Relaxed structures: CaTiO2S

In CaTiO2S, every Ti atom was replaced by Zr or Sn. Each began in the structure of CaTiO2S, and the atoms and the lattice relaxed within its symmetry.

CaTiO2S (P4/mmm), unstable to distortion according to a learned potential, relaxed in PBE (VASP):
{"group": "P4/mmm", "cell": {"a": 3.89, "c": 4.963}, "sites": [["Ca", "1d", 0.5, 0.5, 0.5], ["O", "2f", 0, 0.5, 0], ["S", "1b", 0, 0, 0.5], ["Ti", "1a", 0, 0, 0]]}

CaSnO2S (P4/mmm), unstable to distortion according to a learned potential, relaxed in PBE (VASP):
{"group": "P4/mmm", "cell": {"a": 4.064, "c": 5.163}, "sites": [["Ca", "1d", 0.5, 0.5, 0.5], ["O", "2f", 0, 0.5, 0], ["S", "1b", 0, 0, 0.5], ["Sn", "1a", 0, 0, 0]]}

CaSnO2S (P4/mmm), held on the lattice of CaTiO2S, relaxed in PBE (VASP):
{"group": "P4/mmm", "cell": {"a": 3.89, "c": 4.964}, "sites": [["Ca", "1d", 0.5, 0.5, 0.5], ["O", "2f", 0, 0.5, 0], ["S", "1b", 0, 0, 0.5], ["Sn", "1a", 0, 0, 0]]}
